Relaxed structures: SrCaMg4O6

Biaxial strain was applied to SrCaMg4O6 in the (001) plane. Positive strain is tensile. Indices refer to the conventional cell of the ordered crystal (C2/m). The atoms and the rest of the lattice relaxed, so that the only stress is the imposed one.

SrCaMg4O6 (C2/m), relaxed in HSE06 (VASP):
{"group": "C2/m", "cell": {"a": 5.263, "b": 10.498, "c": 5.263, "beta": 102.91}, "sites": [["Ca", "2a", 0, 0, 0], ["Mg", "4g", 0, 0.311, 0], ["Mg", "4h", 0, 0.1888, 0.5], ["O", "2b", 0, 0.5, 0], ["O", "2c", 0, 0, 0.5], ["O", "8j", 0.2463, 0.1971, 0.2483], ["Sr", "2d", 0, 0.5, 0.5]]}

SrCaMg4O6 (C2/m), relaxed in PBEsol (VASP):
{"group": "C2/m", "cell": {"a": 5.254, "b": 10.518, "c": 5.253, "beta": 103.19}, "sites": [["Ca", "2a", 0, 0, 0], ["Mg", "4g", 0, 0.3113, 0], ["Mg", "4h", 0, 0.1886, 0.5], ["O", "2b", 0, 0.5, 0], ["O", "2c", 0, 0, 0.5], ["O", "8j", 0.2464, 0.1955, 0.2482], ["Sr", "2d", 0, 0.5, 0.5]]}

SrCaMg4O6 (C2/m), relaxed in r2SCAN (VASP):
{"group": "C2/m", "cell": {"a": 5.26, "b": 10.494, "c": 5.26, "beta": 102.86}, "sites": [["Ca", "2a", 0, 0, 0], ["Mg", "4g", 0, 0.3109, 0], ["Mg", "4h", 0, 0.1889, 0.5], ["O", "2b", 0, 0.5, 0], ["O", "2c", 0, 0, 0.5], ["O", "8j", 0.2463, 0.1973, 0.2482], ["Sr", "2d", 0, 0.5, 0.5]]}

SrCaMg4O6 (C2/m), +0.5% biaxial strain in the (001) plane, relaxed in HSE06 (VASP):
{"group": "C2/m", "cell": {"a": 5.29, "b": 10.55, "c": 5.249, "beta": 102.93}, "sites": [["Ca", "2a", 0, 0, 0], ["Mg", "4g", 0, 0.311, 0], ["Mg", "4h", 0, 0.1888, 0.5], ["O", "2b", 0, 0.5, 0], ["O", "2c", 0, 0, 0.5], ["O", "8j", 0.2464, 0.1971, 0.2483], ["Sr", "2d", 0, 0.5, 0.5]]}

SrCaMg4O6 (C2/m), +0.5% biaxial strain in the (001) plane, relaxed in PBEsol (VASP):
{"group": "C2/m", "cell": {"a": 5.28, "b": 10.57, "c": 5.239, "beta": 103.21}, "sites": [["Ca", "2a", 0, 0, 0], ["Mg", "4g", 0, 0.3113, 0], ["Mg", "4h", 0, 0.1885, 0.5], ["O", "2b", 0, 0.5, 0], ["O", "2c", 0, 0, 0.5], ["O", "8j", 0.2464, 0.1956, 0.2482], ["Sr", "2d", 0, 0.5, 0.5]]}

SrCaMg4O6 (C2/m), +0.5% biaxial strain in the (001) plane, relaxed in r2SCAN (VASP):
{"group": "C2/m", "cell": {"a": 5.287, "b": 10.546, "c": 5.246, "beta": 102.89}, "sites": [["Ca", "2a", 0, 0, 0], ["Mg", "4g", 0, 0.3109, 0], ["Mg", "4h", 0, 0.1889, 0.5], ["O", "2b", 0, 0.5, 0], ["O", "2c", 0, 0, 0.5], ["O", "8j", 0.2464, 0.1973, 0.2483], ["Sr", "2d", 0, 0.5, 0.5]]}

SrCaMg4O6 (C2/m), +1% biaxial strain in the (001) plane, relaxed in HSE06 (VASP):
{"group": "C2/m", "cell": {"a": 5.316, "b": 10.602, "c": 5.235, "beta": 102.95}, "sites": [["Ca", "2a", 0, 0, 0], ["Mg", "4g", 0, 0.311, 0], ["Mg", "4h", 0, 0.1887, 0.5], ["O", "2b", 0, 0.5, 0], ["O", "2c", 0, 0, 0.5], ["O", "8j", 0.2464, 0.1972, 0.2483], ["Sr", "2d", 0, 0.5, 0.5]]}

SrCaMg4O6 (C2/m), +1% biaxial strain in the (001) plane, relaxed in PBEsol (VASP):
{"group": "C2/m", "cell": {"a": 5.306, "b": 10.623, "c": 5.224, "beta": 103.23}, "sites": [["Ca", "2a", 0, 0, 0], ["Mg", "4g", 0, 0.3113, 0], ["Mg", "4h", 0, 0.1884, 0.5], ["O", "2b", 0, 0.5, 0], ["O", "2c", 0, 0, 0.5], ["O", "8j", 0.2465, 0.1956, 0.2483], ["Sr", "2d", 0, 0.5, 0.5]]}

SrCaMg4O6 (C2/m), +1% biaxial strain in the (001) plane, relaxed in r2SCAN (VASP):
{"group": "C2/m", "cell": {"a": 5.313, "b": 10.599, "c": 5.233, "beta": 102.92}, "sites": [["Ca", "2a", 0, 0, 0], ["Mg", "4g", 0, 0.3109, 0], ["Mg", "4h", 0, 0.1888, 0.5], ["O", "2b", 0, 0.5, 0], ["O", "2c", 0, 0, 0.5], ["O", "8j", 0.2464, 0.1973, 0.2483], ["Sr", "2d", 0, 0.5, 0.5]]}

SrCaMg4O6 (C2/m), +1.5% biaxial strain in the (001) plane, relaxed in HSE06 (VASP):
{"group": "C2/m", "cell": {"a": 5.342, "b": 10.655, "c": 5.222, "beta": 102.97}, "sites": [["Ca", "2a", 0, 0, 0], ["Mg", "4g", 0, 0.311, 0], ["Mg", "4h", 0, 0.1887, 0.5], ["O", "2b", 0, 0.5, 0], ["O", "2c", 0, 0, 0.5], ["O", "8j", 0.2465, 0.1972, 0.2484], ["Sr", "2d", 0, 0.5, 0.5]]}

SrCaMg4O6 (C2/m), +1.5% biaxial strain in the (001) plane, relaxed in PBEsol (VASP):
{"group": "C2/m", "cell": {"a": 5.332, "b": 10.676, "c": 5.21, "beta": 103.24}, "sites": [["Ca", "2a", 0, 0, 0], ["Mg", "4g", 0, 0.3113, 0], ["Mg", "4h", 0, 0.1883, 0.5], ["O", "2b", 0, 0.5, 0], ["O", "2c", 0, 0, 0.5], ["O", "8j", 0.2466, 0.1956, 0.2483], ["Sr", "2d", 0, 0.5, 0.5]]}

SrCaMg4O6 (C2/m), +1.5% biaxial strain in the (001) plane, relaxed in r2SCAN (VASP):
{"group": "C2/m", "cell": {"a": 5.339, "b": 10.651, "c": 5.22, "beta": 102.95}, "sites": [["Ca", "2a", 0, 0, 0], ["Mg", "4g", 0, 0.3109, 0], ["Mg", "4h", 0, 0.1888, 0.5], ["O", "2b", 0, 0.5, 0], ["O", "2c", 0, 0, 0.5], ["O", "8j", 0.2465, 0.1973, 0.2484], ["Sr", "2d", 0, 0.5, 0.5]]}

SrCaMg4O6 (C2/m), +1.5% biaxial strain in the (001) plane, other dimensions held, relaxed in HSE06 (VASP):
{"group": "C2/m", "cell": {"a": 5.342, "b": 10.655, "c": 5.267, "beta": 103.11}, "sites": [["Ca", "2a", 0, 0, 0], ["Mg", "4g", 0, 0.3109, 0], ["Mg", "4h", 0, 0.1887, 0.5], ["O", "2b", 0, 0.5, 0], ["O", "2c", 0, 0, 0.5], ["O", "8j", 0.2464, 0.1974, 0.2484], ["Sr", "2d", 0, 0.5, 0.5]]}

SrCaMg4O6 (C2/m), +1.5% biaxial strain in the (001) plane, other dimensions held, relaxed in PBEsol (VASP):
{"group": "C2/m", "cell": {"a": 5.332, "b": 10.676, "c": 5.257, "beta": 103.38}, "sites": [["Ca", "2a", 0, 0, 0], ["Mg", "4g", 0, 0.3113, 0], ["Mg", "4h", 0, 0.1884, 0.5], ["O", "2b", 0, 0.5, 0], ["O", "2c", 0, 0, 0.5], ["O", "8j", 0.2465, 0.1959, 0.2484], ["Sr", "2d", 0, 0.5, 0.5]]}

SrCaMg4O6 (C2/m), +1.5% biaxial strain in the (001) plane, other dimensions held, relaxed in r2SCAN (VASP):
{"group": "C2/m", "cell": {"a": 5.339, "b": 10.651, "c": 5.264, "beta": 103.05}, "sites": [["Ca", "2a", 0, 0, 0], ["Mg", "4g", 0, 0.3108, 0], ["Mg", "4h", 0, 0.1888, 0.5], ["O", "2b", 0, 0.5, 0], ["O", "2c", 0, 0, 0.5], ["O", "8j", 0.2465, 0.1976, 0.2484], ["Sr", "2d", 0, 0.5, 0.5]]}
